Hexagonal ZrNi2Cd3 from first principles

This crystal was built from ZrNi2Zn3 (P6/mmm) by replacing Zn by Cd.

The geometry is from r2SCAN (500 eV cutoff) under symmetry constraints. Values from the hybrid HSE06, PBEsol and the machine-learned potential PET-OMat-S follow a separate relaxation.

Computing times, on virtual CPUs of a shared AMD EPYC server
Method | k-points | One run
r2SCAN | 10×10×10 | 53 s on 1 CPU
PBEsol | 10×10×10 | 54 s on 1 CPU
r2SCAN+rVV10 | 10×10×10 | 36 s on 1 CPU
HSE06 | 8×8×8 | 46 s on 8 CPUs
HSE03 | 8×8×8 | 42 s on 8 CPUs
PET-OMat-S | n/a | under 1 s on 1 CPU
PBEsol+DMFT (w2dynamics) | 10×10×10 | not given
One run is the wall time to compute the 6-atom cell from scratch, at fixed geometry with those k-points, plus any analysis of its bands, orbitals and charges, which differs between methods. DMFT's k-points and times are for primitive cells, which can have fewer atoms, and one run covers its bands and all the iterations of its loop.

A machine-learned potential finds that this structure, once disturbed, distorts and gains at least 99 meV per atom. The properties listed below are for a state with no moment on Ni. HSE06 tends to make a metal's bands too wide and its moments too large, so a GGA is often nearer to measurement. The density of states is a broadened average over interpolated bands, and can be 20% or more from the value at the Fermi level itself.

Formation energy (eV/atom): r2SCAN gives 0.093, HSE06 gives 0.100, PBEsol gives 0.070, PET-OMat-S gives 0.092
Volume per atom (Å³): r2SCAN gives 17.69, HSE06 gives 17.84, PBEsol gives 17.33, PET-OMat-S gives 18.20
Bulk modulus (GPa): PBEsol gives 121, PET-OMat-S gives 106
Density of states at E_F (states/eV per atom): r2SCAN gives 0.72, HSE06 gives 0.56, PBEsol gives 0.78
Shear modulus (GPa): PBEsol gives 40, PET-OMat-S gives 41
Debye temperature from elasticity (K): PBEsol gives 277, PET-OMat-S gives 281

It has no band gap in r2SCAN, and the states at the Fermi level are mainly Zr d and Ni d. It has none in HSE06 or HSE03 either. Dynamical mean-field theory (PBEsol+DMFT in w2dynamics; U = 8.5 eV and J = 0.93 eV on Ni d) describes the paramagnet at 600 K. Such results depend on U and J. The paramagnet is a Fermi liquid. It has a mass enhancement of 1.2 and no large unscreened d moment.

At 0 K, r2SCAN finds it unstable, with imaginary vibration at the zone centre (down to 56i cm⁻¹). In r2SCAN it is unstable against its elements.

The crystal is hexagonal (P6/mmm). Its primitive cell in POSCAR format:
ZrNi2Cd3
1.0
5.3445 0 0
-2.6722 4.6284 0
0 0 4.2902
Ni Cd Zr
2 3 1
Direct
0.3333 0.6667 0
0.6667 0.3333 0
0.5 0 0.5
0.5 0.5 0.5
0 0.5 0.5
0 0 0